Monoclinic LaCu2BiO2Te2 from first principles

LaCu2BiO2Te2 was built from LaCu2BiO2Te2 (P4mm) by rearranging the La and Bi atoms into a pattern of space group Cm.

The geometry is from r2SCAN (VASP, 520 eV cutoff) under symmetry constraints. Single-point runs followed with the hybrid HSE06 (VASP). Values from PBEsol (VASP) follow a separate relaxation.

Computing times, on virtual CPUs of a shared Intel Xeon server
Method | k-points | One run
r2SCAN (VASP) | 5×5×3 | 13 min on 16 CPUs
PBEsol (VASP) | 5×5×3 | 4.1 min on 16 CPUs
HSE06 (VASP) | 3×3×2 | 46 min on 16 CPUs
One run is the wall time to compute the 24-atom cell from scratch, at fixed geometry with those k-points, plus any analysis of its bands, orbitals and charges, which differs between methods.

Spin-orbit coupling is left out of the properties listed below, though the crystal holds Bi and Te.

The crystal is monoclinic, Cm (No. 8), with a = 17.415 Å, b = 5.811 Å, c = 9.508 Å, β = 90.6°. Its sites are O 4b (0.4155, 0.252, 0.127), 4b (0.2483, 0.254, 0.128), 4b (0.0862, 0.251, 0.131); Cu 4b (0.4161, 0.249, 0.629), 4b (0.2511, 0.238, 0.630), 4b (0.0821, 0.263, 0.627); Te 2a (0.0002, 0, 0.454), 2a (1/3, 0, 0.450), 2a (0.6690, 0, 0.456), 2a (0.4990, 0, 0.807), 2a (0.8326, 0, 0.802), 2a (0.1644, 0, 0.801); La 2a (0.0007, 0, 0.997), 2a (0.3320, 0, 0.995), 2a (1/2, 0, 0.262); Bi 2a (0.6657, 0, 0.012), 2a (0.8363, 0, 0.247), 2a (0.1681, 0, 0.252).

Property | r2SCAN | HSE06 | PBEsol
Band gap (eV) | 0.60 | 1.03 | 0.40
Formation energy (eV/atom) | −1.366 | n/a | −1.262
Volume per atom (Å³) | 20.04 | n/a | 19.34
Harmonic-mean electron mass (m_e) | 0.258 | n/a | 0.227

In r2SCAN the gap is indirect; the valence edge is mainly Te p and Cu d.

At 0 K, the machine-learned potential SevenNet-0 finds it unstable against strain.